Computed properties of BaCaAu2Sb2 (P-3m1)

The starting structure is a calculated one from the Open Quantum Materials Database.

Method
Structure relaxed by r2SCAN in our DFT code. Relaxed separately: the hybrid HSE06 (our DFT code) and PBEsol (our DFT code).

Computing times, on virtual CPUs of a shared AMD EPYC server
Method | k-points | One run
r2SCAN (our DFT code) | 10×10×5 | 74 s on 1 CPU
r2SCAN (VASP) | 10×10×5 | not given
PBEsol (our DFT code) | 10×10×5 | 44 s on 1 CPU
revTPSS (VASP) | 10×10×5 | not given
mTASK (VASP) | 10×10×5 | not given
HSE06 (our DFT code) | 10×10×5 | 46 s on 12 CPUs
One run is the wall time to compute the 6-atom cell from scratch, at fixed geometry with those k-points, plus any analysis of its bands, orbitals and charges, which differs between methods.

Structure
{"space_group": "P-3m1 (No. 164)", "abc_angstrom": [4.721, 4.721, 8.759], "angles": [90, 90, 120], "sites": [["Ca", "1b", 0, 0, 0.5], ["Sb", "2d", 0.6667, 0.3333, 0.2648], ["Ba", "1a", 0, 0, 0], ["Au", "2d", 0.3333, 0.6667, 0.2903]]}

Stability
At 0 K, r2SCAN finds no imaginary vibration at the zone centre, though local-orbital LDA in the program SIESTA finds a vibration that is very soft or unstable.

Properties
Formation energy (eV/atom): r2SCAN gives −1.007, HSE06 gives −0.975, PBEsol gives −0.887
Volume per atom (Å³): r2SCAN gives 28.17, HSE06 gives 28.17, PBEsol gives 27.02
Bulk modulus (GPa): HSE06 gives 52, PBEsol gives 55
Shear modulus (GPa): HSE06 gives 31, PBEsol gives 30
Debye temperature from elasticity (K): HSE06 gives 214, PBEsol gives 210
Highest TO phonon at Γ (cm⁻¹): r2SCAN gives 183, HSE06 gives 184, PBEsol gives 185

It has no band gap in r2SCAN. It has none in HSE06 either. The hybrid B1WC in the program VASP has no result, as it ends with partly filled bands, in which exact exchange at long range can trap a run.